Relaxed structures: Zr4SnSe5Te5

In Zr4SnSe5Te5, one Te atom in 15 (site 5 of 5) was replaced by As, Sb or Bi. All runs used one cell of 45 atoms, in which the atoms and the lattice relaxed.

Zr4SnSe5Te5 (P3m1), relaxed in HSE06+D3(BJ):
{"group": "P3m1", "cell": {"a": 3.821, "c": 31.047}, "sites": [["Se", "1b", "1/3", "2/3", 0.1492], ["Se", "1b", "1/3", "2/3", 0.349], ["Se", "1c", "2/3", "1/3", 0.0594], ["Se", "1c", "2/3", "1/3", 0.4479], ["Se", "1c", "2/3", "1/3", 0.6481], ["Sn", "1a", 0, 0, 0.0092], ["Te", "1b", "1/3", "2/3", 0.5406], ["Te", "1b", "1/3", "2/3", 0.7393], ["Te", "1b", "1/3", "2/3", 0.9512], ["Te", "1c", "2/3", "1/3", 0.2568], ["Te", "1c", "2/3", "1/3", 0.8562], ["Zr", "1a", 0, 0, 0.197], ["Zr", "1a", 0, 0, 0.3984], ["Zr", "1a", 0, 0, 0.6001], ["Zr", "1a", 0, 0, 0.7977]]}

As substituting for Te (site 5 of 5) in Zr4SnSe5Te5 (P3m1), 1 in 15, relaxed in r2SCAN+D3(BJ):
{"group": "P31m", "cell": {"a": 6.728, "c": 32.314}, "sites": [["As", "1a", 0, 0, 0.7524], ["Se", "1a", 0, 0, 0.3555], ["Se", "1a", 0, 0, 0.556], ["Se", "1a", 0, 0, 0.9394], ["Se", "2b", "1/3", "2/3", 0.3555], ["Se", "2b", "1/3", "2/3", 0.5561], ["Se", "2b", "1/3", "2/3", 0.9394], ["Se", "3c", 0, 0.3324, 0.6504], ["Se", "3c", 0, 0.3417, 0.8478], ["Sn", "3c", 0, 0.6668, 0.9875], ["Te", "1a", 0, 0, 0.1463], ["Te", "2b", "1/3", "2/3", 0.1463], ["Te", "2b", "1/3", "2/3", 0.7444], ["Te", "3c", 0, 0.3333, 0.4586], ["Te", "3c", 0, 0.3333, 0.2586], ["Te", "3c", 0, 0.3335, 0.0443], ["Zr", "3c", 0, 0.6666, 0.6035], ["Zr", "3c", 0, "2/3", 0.4011], ["Zr", "3c", 0, 0.6667, 0.2024], ["Zr", "3c", 0, 0.6803, 0.8014]]}

As substituting for Te (site 5 of 5) in Zr4SnSe5Te5 (P3m1), 1 in 15, relaxed in rVV10:
{"group": "P31m", "cell": {"a": 6.792, "c": 32.427}, "sites": [["As", "1a", 0, 0, 0.7504], ["Se", "1a", 0, 0, 0.3553], ["Se", "1a", 0, 0, 0.5553], ["Se", "1a", 0, 0, 0.9366], ["Se", "2b", "1/3", "2/3", 0.3553], ["Se", "2b", "1/3", "2/3", 0.5554], ["Se", "2b", "1/3", "2/3", 0.9367], ["Se", "3c", 0, 0.3322, 0.6513], ["Se", "3c", 0, 0.3417, 0.8477], ["Sn", "3c", 0, 0.6669, 0.9861], ["Te", "1a", 0, 0, 0.1463], ["Te", "2b", "1/3", "2/3", 0.1463], ["Te", "2b", "1/3", "2/3", 0.7429], ["Te", "3c", 0, 0.3333, 0.4601], ["Te", "3c", 0, 0.3333, 0.2603], ["Te", "3c", 0, 0.3335, 0.0466], ["Zr", "3c", 0, 0.6666, 0.6035], ["Zr", "3c", 0, 0.6667, 0.4017], ["Zr", "3c", 0, 0.6667, 0.2033], ["Zr", "3c", 0, 0.6804, 0.8005]]}

As substituting for Te (site 5 of 5) in Zr4SnSe5Te5 (P3m1), 1 in 15, relaxed in HSE06+D3(BJ):
{"group": "P31m", "cell": {"a": 6.589, "c": 30.944}, "sites": [["As", "1a", 0, 0, 0.7485], ["Se", "1a", 0, 0, 0.3526], ["Se", "1a", 0, 0, 0.5532], ["Se", "1a", 0, 0, 0.9383], ["Se", "2b", "1/3", "2/3", 0.3526], ["Se", "2b", "1/3", "2/3", 0.5532], ["Se", "2b", "1/3", "2/3", 0.9384], ["Se", "3c", 0, 0.3317, 0.6529], ["Se", "3c", 0, 0.3417, 0.8501], ["Sn", "3c", 0, 0.6669, 0.9884], ["Te", "1a", 0, 0, 0.1433], ["Te", "2b", "1/3", "2/3", 0.1433], ["Te", "2b", "1/3", "2/3", 0.7416], ["Te", "3c", 0, 0.3333, 0.4611], ["Te", "3c", 0, 0.3333, 0.2611], ["Te", "3c", 0, 0.3335, 0.0477], ["Zr", "3c", 0, 0.6664, 0.6033], ["Zr", "3c", 0, 0.6667, 0.4011], ["Zr", "3c", 0, 0.6667, 0.2022], ["Zr", "3c", 0, 0.6797, 0.8009]]}

Sb substituting for Te (site 5 of 5) in Zr4SnSe5Te5 (P3m1), 1 in 15, relaxed in r2SCAN+D3(BJ):
{"group": "P31m", "cell": {"a": 6.729, "c": 32.506}, "sites": [["Sb", "1a", 0, 0, 0.7437], ["Se", "1a", 0, 0, 0.3552], ["Se", "1a", 0, 0, 0.5546], ["Se", "1a", 0, 0, 0.9415], ["Se", "2b", "1/3", "2/3", 0.3552], ["Se", "2b", "1/3", "2/3", 0.5546], ["Se", "2b", "1/3", "2/3", 0.9416], ["Se", "3c", 0, 0.3324, 0.6484], ["Se", "3c", 0, 0.3368, 0.8486], ["Sn", "3c", 0, 0.6667, 0.9895], ["Te", "1a", 0, 0, 0.147], ["Te", "2b", "1/3", "2/3", 0.147], ["Te", "2b", "1/3", "2/3", 0.7453], ["Te", "3c", 0, "1/3", 0.2587], ["Te", "3c", 0, 0.3333, 0.4576], ["Te", "3c", 0, 0.3334, 0.0457], ["Zr", "3c", 0, 0.6665, 0.6017], ["Zr", "3c", 0, 0.6667, 0.4005], ["Zr", "3c", 0, 0.6667, 0.2028], ["Zr", "3c", 0, 0.6721, 0.8035]]}

Sb substituting for Te (site 5 of 5) in Zr4SnSe5Te5 (P3m1), 1 in 15, relaxed in rVV10:
{"group": "P31m", "cell": {"a": 6.79, "c": 32.637}, "sites": [["Sb", "1a", 0, 0, 0.742], ["Se", "1a", 0, 0, 0.355], ["Se", "1a", 0, 0, 0.5539], ["Se", "1a", 0, 0, 0.9385], ["Se", "2b", "1/3", "2/3", 0.355], ["Se", "2b", "1/3", "2/3", 0.5539], ["Se", "2b", "1/3", "2/3", 0.9385], ["Se", "3c", 0, 0.332, 0.6494], ["Se", "3c", 0, 0.3365, 0.8485], ["Sn", "3c", 0, 0.6667, 0.9877], ["Te", "1a", 0, 0, 0.1472], ["Te", "2b", "1/3", "2/3", 0.1472], ["Te", "2b", "1/3", "2/3", 0.7438], ["Te", "3c", 0, 0.3333, 0.2605], ["Te", "3c", 0, 0.3333, 0.4591], ["Te", "3c", 0, 0.3334, 0.0478], ["Zr", "3c", 0, 0.6664, 0.6017], ["Zr", "3c", 0, 0.6667, 0.2038], ["Zr", "3c", 0, 0.6667, 0.401], ["Zr", "3c", 0, 0.6716, 0.8026]]}

Sb substituting for Te (site 5 of 5) in Zr4SnSe5Te5 (P3m1), 1 in 15, relaxed in HSE06+D3(BJ):
{"group": "P31m", "cell": {"a": 6.589, "c": 31.115}, "sites": [["Sb", "1a", 0, 0, 0.7407], ["Se", "1a", 0, 0, 0.3522], ["Se", "1a", 0, 0, 0.5519], ["Se", "1a", 0, 0, 0.9402], ["Se", "2b", "1/3", "2/3", 0.3522], ["Se", "2b", "1/3", "2/3", 0.5519], ["Se", "2b", "1/3", "2/3", 0.9402], ["Se", "3c", 0, 0.3315, 0.6511], ["Se", "3c", 0, 0.3369, 0.8511], ["Sn", "3c", 0, 0.6667, 0.9902], ["Te", "1a", 0, 0, 0.1439], ["Te", "2b", "1/3", "2/3", 0.1439], ["Te", "2b", "1/3", "2/3", 0.7425], ["Te", "3c", 0, 0.3333, 0.261], ["Te", "3c", 0, 0.3333, 0.4601], ["Te", "3c", 0, 0.3334, 0.0488], ["Zr", "3c", 0, 0.6663, 0.6016], ["Zr", "3c", 0, 0.6667, 0.4004], ["Zr", "3c", 0, 0.6667, 0.2024], ["Zr", "3c", 0, 0.6716, 0.8031]]}

Bi substituting for Te (site 5 of 5) in Zr4SnSe5Te5 (P3m1), 1 in 15, relaxed in r2SCAN+D3(BJ):
{"group": "P31m", "cell": {"a": 6.728, "c": 32.61}, "sites": [["Bi", "1a", 0, 0, 0.7408], ["Se", "1a", 0, 0, 0.3548], ["Se", "1a", 0, 0, 0.5539], ["Se", "1a", 0, 0, 0.9425], ["Se", "2b", "1/3", "2/3", 0.3548], ["Se", "2b", "1/3", "2/3", 0.5539], ["Se", "2b", "1/3", "2/3", 0.9425], ["Se", "3c", 0, 0.3327, 0.6474], ["Se", "3c", 0, 0.3349, 0.8494], ["Sn", "3c", 0, 0.6667, 0.9903], ["Te", "1a", 0, 0, 0.1473], ["Te", "2b", "1/3", "2/3", 0.1473], ["Te", "2b", "1/3", "2/3", 0.7462], ["Te", "3c", 0, "1/3", 0.4568], ["Te", "3c", 0, 0.3333, 0.2586], ["Te", "3c", 0, 0.3334, 0.0462], ["Zr", "3c", 0, 0.6665, 0.6007], ["Zr", "3c", 0, 0.6667, 0.2029], ["Zr", "3c", 0, 0.6667, 0.3999], ["Zr", "3c", 0, 0.669, 0.8049]]}

Bi substituting for Te (site 5 of 5) in Zr4SnSe5Te5 (P3m1), 1 in 15, relaxed in rVV10:
{"group": "P31m", "cell": {"a": 6.786, "c": 32.78}, "sites": [["Bi", "1a", 0, 0, 0.7388], ["Se", "1a", 0, 0, 0.3547], ["Se", "1a", 0, 0, 0.553], ["Se", "1a", 0, 0, 0.9395], ["Se", "2b", "1/3", "2/3", 0.3547], ["Se", "2b", "1/3", "2/3", 0.553], ["Se", "2b", "1/3", "2/3", 0.9395], ["Se", "3c", 0, 0.3323, 0.6482], ["Se", "3c", 0, 0.3347, 0.8494], ["Sn", "3c", 0, 0.6667, 0.9885], ["Te", "1a", 0, 0, 0.1476], ["Te", "2b", "1/3", "2/3", 0.1476], ["Te", "2b", "1/3", "2/3", 0.7446], ["Te", "3c", 0, 0.3333, 0.4584], ["Te", "3c", 0, 0.3333, 0.2604], ["Te", "3c", 0, 0.3333, 0.0484], ["Zr", "3c", 0, 0.6664, 0.6006], ["Zr", "3c", 0, 0.6667, 0.204], ["Zr", "3c", 0, 0.6667, 0.4005], ["Zr", "3c", 0, 0.6679, 0.8041]]}

Bi substituting for Te (site 5 of 5) in Zr4SnSe5Te5 (P3m1), 1 in 15, relaxed in HSE06+D3(BJ):
{"group": "P31m", "cell": {"a": 6.588, "c": 31.253}, "sites": [["Bi", "1a", 0, 0, 0.7383], ["Se", "1a", 0, 0, 0.3517], ["Se", "1a", 0, 0, 0.5509], ["Se", "1a", 0, 0, 0.9414], ["Se", "2b", "1/3", "2/3", 0.3517], ["Se", "2b", "1/3", "2/3", 0.5509], ["Se", "2b", "1/3", "2/3", 0.9414], ["Se", "3c", 0, 0.3323, 0.6497], ["Se", "3c", 0, 0.3355, 0.8522], ["Sn", "3c", 0, 0.6667, 0.9912], ["Te", "1a", 0, 0, 0.1442], ["Te", "2b", "1/3", "2/3", 0.1442], ["Te", "2b", "1/3", "2/3", 0.7435], ["Te", "3c", 0, 0.3333, 0.4591], ["Te", "3c", 0, 0.3333, 0.2608], ["Te", "3c", 0, 0.3334, 0.0495], ["Zr", "3c", 0, 0.6664, 0.6003], ["Zr", "3c", 0, "2/3", 0.3997], ["Zr", "3c", 0, 0.6667, 0.2025], ["Zr", "3c", 0, 0.6687, 0.8048]]}
